Relaxed structures: UCuAs2

Films of UCuAs2 with (100) faces were cut to different thicknesses. Each has the bulk's composition, and bare surfaces. Indices refer to the conventional cell of the ordered crystal (P4/nmm). The in-plane lattice was held at the bulk's, and all atoms relaxed.

The (100) surface of UCuAs2 (P4/nmm), 3.9 Å film, spin-polarized, relaxed in PBEsol:
8
Lattice="3.9055 0 0 0 9.3245 0 0 0 14.9527" pbc="T T F"
As 1.953 5.791 6.073
As 0 0.782 6.22
Cu 0 4.51 6.688
U 0 7.516 7.132
U 1.953 1.808 7.82
Cu 1.953 4.815 8.264
As 1.953 8.543 8.732
As 0 3.533 8.88

The (100) surface of UCuAs2 (P4/nmm), 5.9 Å film, spin-polarized, relaxed in PBEsol:
12
Lattice="3.9055 0 0 0 9.3245 0 0 0 16.9054" pbc="T T F"
As 0 0.136 6.547
As 1.953 6.022 6.479
U 1.953 2.309 6.575
Cu 0 4.665 6.692
As 1.953 0.083 8.453
As 0 2.931 8.453
Cu 1.953 4.646 8.453
U 0 7.134 8.453
Cu 0 4.665 10.213
U 1.953 2.309 10.331
As 0 0.136 10.358
As 1.953 6.022 10.426

The (100) surface of UCuAs2 (P4/nmm), 7.8 Å film, spin-polarized, relaxed in PBEsol:
16
Lattice="3.9055 0 0 0 9.3245 0 0 0 18.858" pbc="T T F"
As 0 0.227 6.331
As 1.953 5.726 6.421
U 1.953 2.218 6.732
Cu 0 4.494 6.858
U 0 7.209 8.121
As 1.953 0.055 8.542
Cu 1.953 4.589 8.604
As 0 2.872 8.707
As 1.953 6.452 10.151
Cu 0 4.736 10.255
As 0 9.27 10.316
U 1.953 2.116 10.737
Cu 1.953 4.831 12
U 0 7.106 12.126
As 0 3.598 12.437
As 1.953 9.097 12.527
